Sr3Mg3In2Ga (P-62m)

Sr3Mg3In2Ga was built from Ca3Mg3In2Ga (P-62m) by replacing Ca by Sr.

Structure relaxed by r2SCAN in our DFT code. Relaxed separately: the hybrid HSE06 (our DFT code) and PBEsol (our DFT code).

Computing times, on virtual CPUs of a shared AMD EPYC server
Method | k-points | One run
r2SCAN (our DFT code) | 5×5×8 | 77 s on 1 CPU
r2SCAN (VASP) | 5×5×8 | not given
PBEsol (our DFT code) | 5×5×8 | 30 s on 1 CPU
r2SCAN+SOC (our DFT code) | 5×5×8 | 77 s on 2 CPUs
HSE06 (our DFT code) | 5×5×8 | 47 s on 8 CPUs
One run is the wall time to compute the 9-atom cell from scratch, at fixed geometry with those k-points, plus any analysis of its bands, orbitals and charges, which differs between methods.

HSE06 tends to make a metal's bands too wide and its moments too large, so a GGA is often nearer to measurement. The density of states is a broadened average over interpolated bands, and can be 20% or more from the value at the Fermi level itself.

data_Sr3Mg3In2Ga
_symmetry_space_group_name_H-M 'P-62m'
_symmetry_Int_Tables_number 189
_cell_length_a 8.292
_cell_length_b 8.292
_cell_length_c 4.485
_cell_angle_alpha 90
_cell_angle_beta 90
_cell_angle_gamma 120
loop_
_atom_site_label
_atom_site_fract_x
_atom_site_fract_y
_atom_site_fract_z
Mg1 0 0.7684 0.5
Sr1 0 0.4071 0
Ga1 0 0 0
In1 0.3333 0.6667 0.5

Formation energy (eV/atom): r2SCAN gives −0.378, HSE06 gives −0.330, PBEsol gives −0.332
Volume per atom (Å³): r2SCAN gives 29.67, HSE06 gives 29.95, PBEsol gives 28.69
Bulk modulus (GPa): HSE06 gives 32, PBEsol gives 34
Density of states at E_F (states/eV per atom): r2SCAN gives 0.59, HSE06 gives 0.52, PBEsol gives 0.63
Shear modulus (GPa): HSE06 gives 18, PBEsol gives 18
Debye temperature from elasticity (K): HSE06 gives 228, PBEsol gives 230

It has no band gap in r2SCAN. It has none in HSE06 either. With 6×6×10 k-points in place of 5×5×8, r2SCAN gives a density of states at E_F of 0.65 states/eV per atom.

At 0 K, PBEsol finds no imaginary vibration at the zone centre, though the machine-learned potential PET-OMAD-S finds it unstable, with imaginary vibration in a supercell of 72 atoms (down to 26i cm⁻¹).